Relaxed structures: Ir4Zn5

The outermost plane of Zn on both faces of a (110) film of Ir4Zn5 was replaced by Li, Ga or Cd. The film has 18 atoms in its cell. They relaxed, at the in-plane lattice that an earlier step gave it.

A (110) film of Ir4Zn5, about 11 Å thick ({100} on the underlying cubic axes), relaxed in PBEsol:
18
Lattice="3.8729 0 0 -1.9365 5.6205 0 0 0 22.4172" pbc="T T F"
Zn 0 0 6.235
Ir 1.936 1.748 6.643
Ir 0 3.872 6.643
Zn 1.936 0 8.425
Zn 0 1.907 8.353
Zn 1.936 3.713 8.353
Zn 0 0 10.288
Ir 1.936 1.862 10.27
Ir 0 3.758 10.27
Zn 1.936 0 12.129
Ir 0 1.862 12.147
Ir 1.936 3.758 12.147
Zn 0 0 13.993
Zn 1.936 1.907 14.064
Zn 0 3.713 14.064
Ir 0 1.748 15.774
Ir 1.936 3.872 15.774
Zn 1.936 0 16.182

A (110) film of Ir4Zn5, about 11 Å thick ({100} on the underlying cubic axes), with Li for the outermost Zn, relaxed in PBEsol:
18
Lattice="3.8729 0 0 -1.9365 5.6205 0 0 0 22.9448" pbc="T T F"
Li 0 0 6.113
Ir 1.936 2.044 6.913
Ir 0 3.577 6.913
Zn 1.936 0 8.462
Zn 0 1.811 8.714
Zn 1.936 3.809 8.714
Zn 0 0 10.546
Ir 1.936 1.846 10.538
Ir 0 3.774 10.538
Zn 1.936 0 12.399
Ir 0 1.846 12.406
Ir 1.936 3.774 12.406
Zn 1.936 1.811 14.23
Zn 0 3.809 14.23
Zn 0 0 14.483
Ir 0 2.044 16.032
Ir 1.936 3.577 16.032
Li 1.936 0 16.832

A (110) film of Ir4Zn5, about 11 Å thick ({100} on the underlying cubic axes), with Ga for the outermost Zn, relaxed in PBEsol:
18
Lattice="3.8729 0 0 -1.9365 5.6205 0 0 0 22.9448" pbc="T T F"
Ga 0 0 6.43
Ir 1.936 1.589 6.865
Ir 0 4.031 6.865
Zn 0 1.961 8.559
Zn 1.936 3.66 8.559
Zn 1.936 0 8.761
Ir 1.936 1.872 10.534
Ir 0 3.749 10.534
Zn 0 0 10.558
Zn 1.936 0 12.387
Ir 0 1.872 12.411
Ir 1.936 3.749 12.411
Zn 0 0 14.184
Zn 1.936 1.961 14.385
Zn 0 3.66 14.385
Ir 0 1.589 16.079
Ir 1.936 4.031 16.079
Ga 1.936 0 16.515

A (110) film of Ir4Zn5, about 11 Å thick ({100} on the underlying cubic axes), with Cd for the outermost Zn, relaxed in PBEsol:
18
Lattice="3.8729 0 0 -1.9365 5.6205 0 0 0 22.9448" pbc="T T F"
Cd 0 0 6.219
Ir 1.936 1.929 6.887
Ir 0 3.692 6.887
Zn 1.936 0 8.574
Zn 0 1.87 8.683
Zn 1.936 3.75 8.683
Zn 0 0 10.54
Ir 1.936 1.848 10.538
Ir 0 3.773 10.538
Zn 1.936 0 12.405
Ir 0 1.848 12.407
Ir 1.936 3.773 12.407
Zn 1.936 1.87 14.262
Zn 0 3.75 14.262
Zn 0 0 14.371
Ir 0 1.929 16.058
Ir 1.936 3.692 16.058
Cd 1.936 0 16.726
